Eu3Pd3Bi4 (I-43d)

The starting structure is that of Sm3Au3Bi4 (I-43d), with Sm replaced by Eu, and Au replaced by Pd.

VASP relaxed the atoms and the lattice in PBE+U, with PBE PAW potentials (Pd, Eu, Bi), a 520 eV cutoff, Gaussian smearing of 0.1 eV, U = 6 eV on Eu f and 4×4×4 k-points along the computed cell's own vectors. The spins are collinear and spin–orbit coupling is left out, so no moment has an orbital part. An atom's moment is the part within a sphere round it, so the atoms' moments needn't add up to the cell's. In a test, a search of spin orders like the one below ended with antiparallel spins for three in four known antiferromagnets, and with parallel ones for seven in eight ferromagnets.

Computing times, on virtual CPUs of a shared server
Method | k-points | Work | Runs | Total CPU time
PBE+U (VASP) | 4×4×4 | 1 cell of 20 atoms, relaxed | 7 | 58 h
A total includes any relaxation, mostly from another method's geometry, and further runs for band edges, spin states, other properties or references, whose cells and meshes can differ.

The PBE+U formation energy is against the pure elements, each relaxed by the same method, and has no fitted corrections. In a test on known compounds, such values lay typically 0.05 eV per atom from measured enthalpies, and over 0.18 in one case of ten. It doesn't show whether the crystal is stable against other compounds.

The crystal is cubic (I-43d). Its 20-atom cell in JSON:
{"lattice_angstrom": [[-5.1814, 5.1814, 5.1814], [5.1814, -5.1814, 5.1814], [5.1814, 5.1814, -5.1814]], "species": ["Pd", "Pd", "Pd", "Pd", "Pd", "Pd", "Eu", "Eu", "Eu", "Eu", "Eu", "Eu", "Bi", "Bi", "Bi", "Bi", "Bi", "Bi", "Bi", "Bi"], "fractional": [[0.375, 0.25, 0.625], [0.125, 0.75, 0.875], [0.25, 0.625, 0.375], [0.75, 0.875, 0.125], [0.625, 0.375, 0.25], [0.875, 0.125, 0.75], [0.875, 0.25, 0.125], [0.625, 0.75, 0.375], [0.25, 0.125, 0.875], [0.75, 0.375, 0.625], [0.125, 0.875, 0.25], [0.375, 0.625, 0.75], [0.6561, 0.5, 0.0], [0.5, 0.0, 0.6561], [0.0, 0.6561, 0.5], [0.8439, 0.8439, 0.8439], [0.5, 0.0, 0.1561], [0.1561, 0.5, 0.0], [0.0, 0.1561, 0.5], [0.3439, 0.3439, 0.3439]]}

Spin moments in μB, in the same order of atoms:
PBE+U: 0.00 0.00 0.00 0.00 0.00 0.00 6.73 6.73 6.73 −6.73 −6.73 −6.73 0.00 0.00 0.00 0.00 0.00 0.00 0.00 0.00

Net spin moment of the 20-atom cell: PBE+U gives 0.00 μB
Formation energy: PBE+U gives −0.633 eV/atom
Volume: PBE+U gives 27.82 Å³ per atom

In PBE+U the state given has antiparallel spins that cancel, and no gap or one of under 0.1 eV. Its spins started with sizes of 7 μB on Eu. The crystal was first relaxed from a start with parallel spins, and two other patterns of signs were then tried at that geometry. The lower lay 3 meV per atom of Eu below the first state, so it was relaxed in its turn and is the one given. The first had parallel spins, with a net moment of 42.77 μB for this cell. So small a difference leaves the true order open. The relaxation kept the symmetry of the atoms and their starting spins. Any distortions of under 0.02 Å were then averaged out.